Relaxed structures: Sb4SSeTe4

Sheets with different numbers of (001) layers were taken from layered Sb4SSeTe4, stacked as in the bulk. Indices refer to the conventional cell of the ordered crystal (Pm). On the hexagonal axes of the simpler crystal in which S and Se aren't told apart, (001) is of the type {0001}. Each sheet stands free in vacuum, and its atoms and in-plane lattice relaxed.

A sheet of Sb4SSeTe4 (Pm), 1 layer, relaxed in PBE+D3(BJ) (VASP):
10
Lattice="4.137 0 0 0 7.1693 0 0 0 20.2881" pbc="T T F"
Te 2.068 1.193 6.492
Te 0 4.787 6.49
Sb 0 2.401 8.251
Sb 2.068 5.971 8.292
Te 0 0.009 10.29
Te 2.068 3.582 10.316
Sb 0 4.803 12.313
Sb 2.068 1.147 12.365
S 2.068 5.988 13.616
Se 0 2.381 13.809

A sheet of Sb4SSeTe4 (Pm), 2 layers, relaxed in PBE+D3(BJ) (VASP):
20
Lattice="4.1486 0 0 0 7.1857 0 0 0 29.9733" pbc="T T F"
Te 2.074 1.189 6.463
Te 0 4.784 6.457
Sb 0 2.391 8.219
Sb 2.074 5.971 8.245
Te 0 -0.001 10.244
Te 2.074 3.585 10.282
Sb 2.074 1.137 12.295
Sb 0 4.808 12.261
S 2.074 5.995 13.576
Se 0 2.378 13.764
Te 2.074 3.597 16.236
Te 0 7.147 16.215
Sb 2.074 1.174 17.988
Sb 0 4.781 18.019
Te 0 2.372 20.012
Te 2.074 5.977 20.052
Sb 0 0.007 22.057
Sb 2.074 3.531 22.072
S 2.074 1.193 23.338
Se 0 4.759 23.524
